Relaxed structures: InGa2Al2Sb5

In InGa2Al2Sb5, every Sb atom was replaced by N, P or As. Each began in the structure of InGa2Al2Sb5, and the atoms and the lattice relaxed within its symmetry.

InGa2Al2Sb5 (R3m), relaxed in r2SCAN:
{"group": "R3m", "cell": {"a": 4.408, "c": 54.047}, "sites": [["Al", "3a", 0, 0, 0.198], ["Al", "3a", 0, 0, 0.7991], ["Ga", "3a", 0, 0, 0.0021], ["Ga", "3a", 0, 0, 0.4004], ["In", "3a", 0, 0, 0.6007], ["Sb", "3a", 0, 0, 0.0513], ["Sb", "3a", 0, 0, 0.2472], ["Sb", "3a", 0, 0, 0.4497], ["Sb", "3a", 0, 0, 0.6529], ["Sb", "3a", 0, 0, 0.8486]]}

InGa2Al2N5 (R3m), relaxed in r2SCAN:
{"group": "R3m", "cell": {"a": 3.207, "c": 39.695}, "sites": [["Al", "3a", 0, 0, 0.2002], ["Al", "3a", 0, 0, 0.8041], ["Ga", "3a", 0, 0, 0.5976], ["Ga", "3a", 0, 0, 0.9963], ["In", "3a", 0, 0, 0.4004], ["N", "3a", 0, 0, 0.1526], ["N", "3a", 0, 0, 0.3458], ["N", "3a", 0, 0, 0.5484], ["N", "3a", 0, 0, 0.7573], ["N", "3a", 0, 0, 0.9474]]}

InGa2Al2N5 (R3m), relaxed in PBEsol:
{"group": "R3m", "cell": {"a": 3.208, "c": 39.68}, "sites": [["Al", "3a", 0, 0, 0.2002], ["Al", "3a", 0, 0, 0.804], ["Ga", "3a", 0, 0, 0.5977], ["Ga", "3a", 0, 0, 0.9964], ["In", "3a", 0, 0, 0.4003], ["N", "3a", 0, 0, 0.1525], ["N", "3a", 0, 0, 0.3459], ["N", "3a", 0, 0, 0.5484], ["N", "3a", 0, 0, 0.7571], ["N", "3a", 0, 0, 0.9474]]}

InGa2Al2P5 (R3m), relaxed in r2SCAN:
{"group": "R3m", "cell": {"a": 3.923, "c": 48.222}, "sites": [["Al", "3a", 0, 0, 0.1975], ["Al", "3a", 0, 0, 0.7991], ["Ga", "3a", 0, 0, 0.0026], ["Ga", "3a", 0, 0, 0.4008], ["In", "3a", 0, 0, 0.6006], ["P", "3a", 0, 0, 0.0516], ["P", "3a", 0, 0, 0.2463], ["P", "3a", 0, 0, 0.4499], ["P", "3a", 0, 0, 0.6534], ["P", "3a", 0, 0, 0.8483]]}

InGa2Al2As5 (R3m), relaxed in r2SCAN:
{"group": "R3m", "cell": {"a": 4.07, "c": 49.992}, "sites": [["Al", "3a", 0, 0, 0.1976], ["Al", "3a", 0, 0, 0.7991], ["As", "3a", 0, 0, 0.0515], ["As", "3a", 0, 0, 0.2464], ["As", "3a", 0, 0, 0.45], ["As", "3a", 0, 0, 0.6532], ["As", "3a", 0, 0, 0.8484], ["Ga", "3a", 0, 0, 0.0024], ["Ga", "3a", 0, 0, 0.4008], ["In", "3a", 0, 0, 0.6005]]}
